Relaxed structures: CoCu6Al

One point defect at a time was put into CoCu6Al: Al vacancy; Co vacancy. The perfect cell has 32 atoms. Its lattice was held, and the atoms relaxed.

CoCu6Al (P4/mmm), spin-polarized, relaxed in r2SCAN:
{"group": "P4/mmm", "cell": {"a": 3.623, "c": 7.168}, "sites": [["Al", "1d", 0.5, 0.5, 0.5], ["Co", "1a", 0, 0, 0], ["Cu", "1b", 0, 0, 0.5], ["Cu", "1c", 0.5, 0.5, 0], ["Cu", "4i", 0, 0.5, 0.2466]]}

A neutral Al vacancy in CoCu6Al (P4/mmm), 32-atom cell, spin-polarized, relaxed in r2SCAN:
{"group": "Cmmm", "cell": {"a": 7.247, "b": 14.336, "c": 7.247}, "sites": [["Al", "2b", 0, 0.5, 0], ["Al", "2c", 0, 0.5, 0.5], ["Al", "2d", 0, 0, 0.5], ["Co", "8m", 0.25, 0.25, 0.2477], ["Cu", "4i", 0, 0.2492, 0], ["Cu", "4j", 0, 0.25, 0.5], ["Cu", "8n", 0, 0.1252, 0.2475], ["Cu", "8n", 0, 0.3738, 0.2493], ["Cu", "8o", 0.2463, 0, 0.2468], ["Cu", "8p", 0.2472, 0.1244, 0], ["Cu", "8q", 0.2497, 0.1267, 0.5]]}

A neutral Al vacancy in CoCu6Al (P4/mmm), 32-atom cell, spin-polarized, relaxed in PBEsol:
{"group": "Cmmm", "cell": {"a": 7.212, "b": 14.12, "c": 7.212}, "sites": [["Al", "2b", 0, 0.5, 0], ["Al", "2c", 0, 0.5, 0.5], ["Al", "2d", 0, 0, 0.5], ["Co", "8m", 0.25, 0.25, 0.2474], ["Cu", "4i", 0, 0.2495, 0], ["Cu", "4j", 0, 0.2497, 0.5], ["Cu", "8n", 0, 0.1262, 0.247], ["Cu", "8n", 0, 0.3723, 0.2493], ["Cu", "8o", 0.2466, 0, 0.2472], ["Cu", "8p", 0.247, 0.1255, 0], ["Cu", "8q", 0.2497, 0.128, 0.5]]}

A neutral Co vacancy in CoCu6Al (P4/mmm), 32-atom cell, spin-polarized, relaxed in r2SCAN:
{"group": "Cmmm", "cell": {"a": 7.247, "b": 14.336, "c": 7.247}, "sites": [["Al", "8m", 0.25, 0.25, 0.248], ["Co", "2b", 0, 0.5, 0], ["Co", "2c", 0, 0.5, 0.5], ["Co", "2d", 0, 0, 0.5], ["Cu", "4i", 0, 0.2494, 0], ["Cu", "4j", 0, 0.2512, 0.5], ["Cu", "8n", 0, 0.1221, 0.2473], ["Cu", "8n", 0, 0.3772, 0.2485], ["Cu", "8o", 0.2485, 0, 0.2494], ["Cu", "8p", 0.2473, 0.1212, 0], ["Cu", "8q", 0.2487, 0.1236, 0.5]]}

A neutral Co vacancy in CoCu6Al (P4/mmm), 32-atom cell, spin-polarized, relaxed in PBEsol:
{"group": "Cmmm", "cell": {"a": 7.212, "b": 14.12, "c": 7.212}, "sites": [["Al", "8m", 0.25, 0.25, 0.2478], ["Co", "2b", 0, 0.5, 0], ["Co", "2c", 0, 0.5, 0.5], ["Co", "2d", 0, 0, 0.5], ["Cu", "4i", 0, 0.2488, 0], ["Cu", "4j", 0, 0.2509, 0.5], ["Cu", "8n", 0, 0.1206, 0.2481], ["Cu", "8n", 0, 0.3781, 0.2484], ["Cu", "8o", 0.2497, 0.5, 0.2513], ["Cu", "8p", 0.2484, 0.1199, 0], ["Cu", "8q", 0.2489, 0.1227, 0.5]]}
